Relaxed structures: Mg4ZnO5

Films of Mg4ZnO5 with (001) faces were cut to different thicknesses. Each has the bulk's composition, and bare surfaces. Indices refer to the conventional cell of the ordered crystal (Immm). On the cubic axes of the simpler crystal in which Mg and Zn aren't told apart, (001) is of the type {110}. The in-plane lattice was held at the bulk's, and all atoms relaxed.

Mg4ZnO5 (Immm), relaxed in LDA (VASP):
{"group": "Immm", "cell": {"a": 2.955, "b": 4.173, "c": 14.753}, "sites": [["Mg", "4i", 0, 0, 0.0998], ["Mg", "4i", 0, 0, 0.2993], ["O", "2b", 0, 0.5, 0.5], ["O", "4j", 0, 0.5, 0.1025], ["O", "4j", 0, 0.5, 0.3003], ["Zn", "2c", 0, 0, 0.5]]}

The (001) surface of Mg4ZnO5 (Immm), 7.4 Å film, relaxed in LDA (VASP):
10
Lattice="4.173 0 0 0 2.9553 0 0 0 18.9228" pbc="T T F"
Mg 0 0 6.621
O 2.087 0 6.561
O 0 1.478 7.936
Mg 2.087 1.478 7.926
Zn 0 0 9.461
O 2.087 0 9.461
O 0 1.478 10.987
Mg 2.087 1.478 10.997
Mg 0 0 12.302
O 2.087 0 12.362

The (001) surface of Mg4ZnO5 (Immm), 14.8 Å film, relaxed in LDA (VASP):
20
Lattice="4.173 0 0 0 2.9553 0 0 0 26.2994" pbc="T T F"
Mg 0 0 6.626
O 2.087 0 6.56
O 0 1.478 7.935
Mg 2.087 1.478 7.913
Zn 0 0 9.487
O 2.087 0 9.467
Mg 2.087 1.478 10.921
O 0 1.478 10.973
Mg 0 0 12.429
O 2.087 0 12.407
O 0 1.478 13.892
Mg 2.087 1.478 13.87
O 2.087 0 15.326
Mg 0 0 15.379
O 0 1.478 16.833
Zn 2.087 1.478 16.812
Mg 0 0 18.387
O 2.087 0 18.364
O 0 1.478 19.74
Mg 2.087 1.478 19.674

The (001) surface of Mg4ZnO5 (Immm), 22.1 Å film, relaxed in LDA (VASP):
30
Lattice="4.173 0 0 0 2.9553 0 0 0 33.6759" pbc="T T F"
Mg 0 0 6.623
O 2.087 0 6.557
O 0 1.478 7.933
Mg 2.087 1.478 7.911
Zn 0 0 9.485
O 2.087 0 9.465
Mg 2.087 1.478 10.919
O 0 1.478 10.971
Mg 0 0 12.425
O 2.087 0 12.406
O 0 1.478 13.891
Mg 2.087 1.478 13.873
O 2.087 0 15.325
Mg 0 0 15.366
O 0 1.478 16.838
Zn 2.087 1.478 16.838
Mg 0 0 18.31
O 2.087 0 18.351
O 0 1.478 19.785
Mg 2.087 1.478 19.802
Mg 0 0 21.251
O 2.087 0 21.27
O 0 1.478 22.704
Mg 2.087 1.478 22.756
Zn 0 0 24.191
O 2.087 0 24.211
O 0 1.478 25.743
Mg 2.087 1.478 25.765
Mg 0 0 27.053
O 2.087 0 27.119
